Relaxed structures: HfTiSe2Te2

In HfTiSe2Te2, every Hf atom was replaced by Mo or Sn. Each began in the structure of HfTiSe2Te2, and the atoms and the lattice relaxed within its symmetry.

HfTiSe2Te2 (P2/m), relaxed in r2SCAN+rVV10 (VASP):
{"group": "P2/m", "cell": {"a": 6.532, "b": 3.738, "c": 6.571, "beta": 92.94}, "sites": [["Hf", "1e", 0.5, 0.5, 0], ["Se", "2m", 0.3124, 0, 0.7724], ["Te", "2n", 0.1727, 0.5, 0.2721], ["Ti", "1a", 0, 0, 0]]}

HfTiSe2Te2 (P2/m), relaxed in optB88-vdW (CP2K):
{"group": "P2/m", "cell": {"a": 6.575, "b": 3.763, "c": 6.663, "beta": 93.21}, "sites": [["Hf", "1e", 0.5, 0.5, 0], ["Se", "2m", 0.3116, 0, 0.7724], ["Te", "2n", 0.1744, 0.5, 0.2718], ["Ti", "1a", 0, 0, 0]]}

MoTiSe2Te2 (P2/m), unstable to distortion according to a learned potential, relaxed in r2SCAN+rVV10 (VASP):
{"group": "P2/m", "cell": {"a": 6.093, "b": 3.524, "c": 6.689, "beta": 93.38}, "sites": [["Mo", "1e", 0.5, 0.5, 0], ["Se", "2m", 0.3171, 0, 0.7682], ["Te", "2n", 0.1849, 0.5, 0.2766], ["Ti", "1a", 0, 0, 0]]}

SnTiSe2Te2 (P2/m), relaxed in rVV10 (our DFT code):
{"group": "P2/m", "cell": {"a": 6.403, "b": 3.847, "c": 6.964, "beta": 92.41}, "sites": [["Se", "2m", 0.2349, 0, 0.7096], ["Sn", "1f", 0, 0.5, 0.5], ["Te", "2n", 0.2786, 0.5, 0.1642], ["Ti", "1a", 0, 0, 0]]}

SnTiSe2Te2 (P2/m), relaxed in r2SCAN+rVV10 (VASP):
{"group": "P2/m", "cell": {"a": 6.447, "b": 3.756, "c": 6.849, "beta": 92.32}, "sites": [["Se", "2m", 0.2287, 0, 0.7024], ["Sn", "1f", 0, 0.5, 0.5], ["Te", "2n", 0.274, 0.5, 0.167], ["Ti", "1a", 0, 0, 0]]}

SnTiSe2Te2 (P2/m), relaxed in optB88-vdW (CP2K):
{"group": "P2/m", "cell": {"a": 6.498, "b": 3.857, "c": 6.953, "beta": 92.83}, "sites": [["Se", "2m", 0.2314, 0, 0.7114], ["Sn", "1f", 0, 0.5, 0.5], ["Te", "2n", 0.2742, 0.5, 0.1645], ["Ti", "1a", 0, 0, 0]]}

MoTiSe2Te2 (P2/m), held on the lattice of HfTiSe2Te2, spin-polarized, relaxed in rVV10 (our DFT code):
{"group": "P2/m", "cell": {"a": 6.544, "b": 3.773, "c": 6.595, "beta": 92.83}, "sites": [["Mo", "1f", 0, 0.5, 0.5], ["Se", "2m", 0.2239, 0, 0.6799], ["Te", "2n", 0.2731, 0.5, 0.1792], ["Ti", "1a", 0, 0, 0]]}

MoTiSe2Te2 (P2/m), held on the lattice of HfTiSe2Te2, spin-polarized, relaxed in r2SCAN+rVV10 (VASP):
{"group": "P2/m", "cell": {"a": 6.531, "b": 3.738, "c": 6.572, "beta": 92.94}, "sites": [["Mo", "1e", 0.5, 0.5, 0], ["Se", "2m", 0.3187, 0, 0.781], ["Te", "2n", 0.1789, 0.5, 0.2681], ["Ti", "1a", 0, 0, 0]]}
